Relaxed structures: V5AlC2

In V5AlC2, every Al atom was replaced by Zn, Cd or In. Each began in the structure of V5AlC2, and the atoms and the lattice relaxed within its symmetry.

V5AlC2 (Immm), relaxed in PBEsol:
{"group": "Immm", "cell": {"a": 3.029, "b": 5.416, "c": 10.962}, "sites": [["Al", "2d", 0, 0.5, 0], ["C", "4i", 0, 0, 0.1964], ["V", "2a", 0, 0, 0], ["V", "8l", 0, 0.2552, 0.3456]]}

V5AlC2 (Immm), relaxed in HSE06:
{"group": "Immm", "cell": {"a": 3.054, "b": 5.357, "c": 10.979}, "sites": [["Al", "2d", 0, 0.5, 0], ["C", "4i", 0, 0, 0.1968], ["V", "2a", 0, 0, 0], ["V", "8l", 0, 0.2551, 0.3463]]}

V5ZnC2 (Immm), relaxed in PBEsol:
{"group": "Immm", "cell": {"a": 3.045, "b": 5.345, "c": 10.883}, "sites": [["C", "4i", 0, 0, 0.1948], ["V", "2a", 0, 0, 0], ["V", "8l", 0, 0.2551, 0.3466], ["Zn", "2d", 0, 0.5, 0]]}

V5ZnC2 (Immm), relaxed in HSE06:
{"group": "Immm", "cell": {"a": 3.074, "b": 5.321, "c": 10.892}, "sites": [["C", "4i", 0, 0, 0.1946], ["V", "2a", 0, 0, 0], ["V", "8l", 0, 0.2558, 0.3462], ["Zn", "2d", 0, 0.5, 0]]}

V5CdC2 (Immm), relaxed in PBEsol:
{"group": "Immm", "cell": {"a": 3.084, "b": 5.509, "c": 11.008}, "sites": [["C", "4i", 0, 0, 0.1955], ["Cd", "2d", 0, 0.5, 0], ["V", "2a", 0, 0, 0], ["V", "8l", 0, 0.2647, 0.3424]]}

V5CdC2 (Immm), relaxed in HSE06:
{"group": "Immm", "cell": {"a": 3.119, "b": 5.469, "c": 11.023}, "sites": [["C", "4i", 0, 0, 0.1954], ["Cd", "2d", 0, 0.5, 0], ["V", "2a", 0, 0, 0], ["V", "8l", 0, 0.2665, 0.3424]]}

V5InC2 (Immm), relaxed in PBEsol:
{"group": "Immm", "cell": {"a": 3.069, "b": 5.566, "c": 11.034}, "sites": [["C", "4i", 0, 0, 0.1976], ["In", "2d", 0, 0.5, 0], ["V", "2a", 0, 0, 0], ["V", "8l", 0, 0.2641, 0.3422]]}

V5InC2 (Immm), relaxed in HSE06:
{"group": "Immm", "cell": {"a": 3.099, "b": 5.494, "c": 11.097}, "sites": [["C", "4i", 0, 0, 0.1977], ["In", "2d", 0, 0.5, 0], ["V", "2a", 0, 0, 0], ["V", "8l", 0, 0.2644, 0.3427]]}

V5InC2 (Immm), held on the lattice of V5AlC2, relaxed in r2SCAN:
{"group": "Immm", "cell": {"a": 3.057, "b": 5.414, "c": 11.049}, "sites": [["C", "4i", 0, 0, 0.1975], ["In", "2d", 0, 0.5, 0], ["V", "2a", 0, 0, 0], ["V", "8l", 0, 0.2605, 0.3431]]}

V5InC2 (Immm), held on the lattice of V5AlC2, relaxed in PBEsol:
{"group": "Immm", "cell": {"a": 3.029, "b": 5.416, "c": 10.962}, "sites": [["C", "4i", 0, 0, 0.1969], ["In", "2d", 0, 0.5, 0], ["V", "2a", 0, 0, 0], ["V", "8l", 0, 0.2605, 0.3427]]}

V5InC2 (Immm), held on the lattice of V5AlC2, relaxed in HSE06:
{"group": "Immm", "cell": {"a": 3.054, "b": 5.358, "c": 10.982}, "sites": [["C", "4i", 0, 0, 0.1972], ["In", "2d", 0, 0.5, 0], ["V", "2a", 0, 0, 0], ["V", "8l", 0, 0.261, 0.3432]]}
